Relaxed structures: W2MoS6

In W2MoS6, a fraction x of the W atoms was replaced by Nb. Every composition used one cell of 9 atoms with 2 of these sites, and the atoms and the lattice relaxed.

W2MoS6 (Cm), relaxed in r2SCAN+rVV10:
{"group": "Cm", "cell": {"a": 12.58, "b": 3.173, "c": 9.615, "beta": 121.95}, "sites": [["Mo", "2a", 0.0005, 0, 0.9989], ["S", "2a", 0.0009, 0, 0.25], ["S", "2a", 0.0565, 0.5, 0.8602], ["S", "2a", 0.1675, 0.5, 0.5836], ["S", "2a", 0.2233, 0, 0.1943], ["S", "2a", 0.3337, 0, 0.9159], ["S", "2a", 0.3903, 0.5, 0.5279], ["W", "2a", 0.1676, 0.5, 0.3333], ["W", "2a", 0.3346, 0, 0.6672]]}

NbWMoS6 (Cm), relaxed in r2SCAN+D3(BJ):
{"group": "Cm", "cell": {"a": 12.208, "b": 3.236, "c": 9.6, "beta": 120.04}, "sites": [["Mo", "2a", 0.4997, 0.5, 0.9975], ["Nb", "2a", 0.1655, 0.5, 0.3296], ["S", "2a", 0.0586, 0.5, 0.8608], ["S", "2a", 0.169, 0.5, 0.5895], ["S", "2a", 0.2238, 0, 0.1875], ["S", "2a", 0.3328, 0, 0.9175], ["S", "2a", 0.3943, 0.5, 0.5322], ["S", "2a", 0.4945, 0.5, 0.2453], ["W", "2a", 0.3368, 0, 0.6713]]}

NbWMoS6 (Cm), relaxed in HSE06+D3(BJ):
{"group": "Cm", "cell": {"a": 11.744, "b": 3.182, "c": 9.362, "beta": 119.18}, "sites": [["Mo", "2a", 0.4999, 0.5, 0.9978], ["Nb", "2a", 0.165, 0.5, 0.3291], ["S", "2a", 0.0633, 0.5, 0.8605], ["S", "2a", 0.1644, 0.5, 0.5901], ["S", "2a", 0.2282, 0, 0.1864], ["S", "2a", 0.329, 0, 0.9193], ["S", "2a", 0.3982, 0.5, 0.5303], ["S", "2a", 0.49, 0.5, 0.2462], ["W", "2a", 0.3368, 0, 0.6715]]}

Nb2MoS6 (Cm), relaxed in r2SCAN+D3(BJ):
{"group": "Cm", "cell": {"a": 12.248, "b": 3.277, "c": 9.689, "beta": 119.58}, "sites": [["Mo", "2a", 0.0002, 0, 0.998], ["Nb", "2a", 0.1626, 0.5, 0.3247], ["Nb", "2a", 0.3417, 0, 0.6808], ["S", "2a", 0.0642, 0.5, 0.8661], ["S", "2a", 0.1658, 0.5, 0.5816], ["S", "2a", 0.223, 0, 0.1872], ["S", "2a", 0.3339, 0, 0.9243], ["S", "2a", 0.3894, 0.5, 0.524], ["S", "2a", 0.494, 0.5, 0.2446]]}

Nb2MoS6 (Cm), relaxed in rVV10:
{"group": "Cm", "cell": {"a": 12.325, "b": 3.32, "c": 9.797, "beta": 119.4}, "sites": [["Mo", "2a", 0.4999, 0.5, 0.002], ["Nb", "2a", 0.1589, 0.5, 0.3204], ["Nb", "2a", 0.3371, 0, 0.6746], ["S", "2a", 0.0067, 0, 0.7551], ["S", "2a", 0.1092, 0, 0.4756], ["S", "2a", 0.1673, 0.5, 0.0763], ["S", "2a", 0.2758, 0.5, 0.8123], ["S", "2a", 0.3351, 0, 0.418], ["S", "2a", 0.4352, 0, 0.1344]]}

Nb2MoS6 (Cm), relaxed in HSE06+D3(BJ):
{"group": "Cm", "cell": {"a": 11.811, "b": 3.221, "c": 9.45, "beta": 118.88}, "sites": [["Mo", "2a", 0.0002, 0, 0.9979], ["Nb", "2a", 0.1617, 0.5, 0.3238], ["Nb", "2a", 0.3428, 0, 0.6825], ["S", "2a", 0.0691, 0.5, 0.8654], ["S", "2a", 0.1623, 0.5, 0.5823], ["S", "2a", 0.2271, 0, 0.1863], ["S", "2a", 0.3298, 0, 0.9256], ["S", "2a", 0.3927, 0.5, 0.5223], ["S", "2a", 0.4893, 0.5, 0.2453]]}
